Pb3GeSe4 (C2/m)

Pb3GeSe4 was built from GeSe (R-3m) by replacing 75% of the Ge by Pb in an ordered pattern, then rearranging the Pb and Ge atoms into a pattern of space group P-1.

Method
Structure relaxed by r2SCAN+rVV10 in our DFT code. Also run on that structure: the hybrid HSE06 (our DFT code). Relaxed separately: rVV10 (our DFT code).

Computing times, on virtual CPUs of a shared AMD EPYC server
Method | k-points | One run
r2SCAN+rVV10 (our DFT code) | 4×4×4 | 84 s on 2 CPUs
r2SCAN+rVV10 (VASP) | 4×4×4 | not given
rVV10 (our DFT code) | 4×4×4 | 70 s on 2 CPUs
r2SCAN+rVV10 (VASP, second run) | 4×4×4 | not given
HISS (our DFT code) | 2×2×2 | 1.8 min on 2 CPUs
HSE06 (our DFT code) | 2×2×2 | 89 s on 2 CPUs
One run is the wall time to compute the 16-atom cell from scratch, at fixed geometry with those k-points, plus any analysis of its bands, orbitals and charges, which differs between methods.

Spin-orbit coupling is left out of the properties listed below, though the crystal holds Pb.

Structure
The crystal is monoclinic (C2/m). Its primitive cell in extended XYZ format, in Å:
16
Lattice="-4.005 -7.0102 -0.0494 8.0736 -0.0367 0.0495 -3.9777 -2.2963 8.4416" pbc="T T T"
Pb -4.065 -6.98 2.888
Pb -2.015 -3.51 2.822
Pb 2.028 -3.586 2.937
Pb 4.098 -2.268 5.511
Pb 0.068 -2.307 5.578
Pb -1.888 -5.847 5.462
Ge -0.014 -7.053 2.787
Ge 2.135 -5.812 5.613
Se 4.034 -4.716 1.393
Se 5.886 -1.087 1.5
Se 2.132 -1.116 1.494
Se 0.029 -4.889 1.451
Se -5.982 -7.939 6.899
Se -4.08 -4.702 6.905
Se -1.913 -8.149 7.007
Se 0.239 -4.768 6.949

Properties
Property | Method and value
Band gap (eV) | r2SCAN+rVV10 gives 0.20, HSE06 gives 0.39, rVV10 gives 0.00
Formation energy (eV/atom) | r2SCAN+rVV10 gives −0.376, rVV10 gives −0.315
Volume per atom (Å³) | r2SCAN+rVV10 gives 30.05, rVV10 gives 30.97
Bulk modulus (GPa) | rVV10 gives 27

The r2SCAN+rVV10 gap is so narrow that the bands may be crossed or inverted. The tight-binding model GFN1-xTB has no result, as it failed a test of convergence.

Stability
The polar vibrations of monochalcogenides of Ge, Sn or Pb are sensitive to the pseudopotential, the basis and, with a narrow gap or none, the k-mesh. Under one functional, two programs can differ on them by tens of cm⁻¹, and even on whether the cell is stable, so a difference between methods needn't come from the functional. At 0 K, rVV10 finds no imaginary vibration at the zone centre.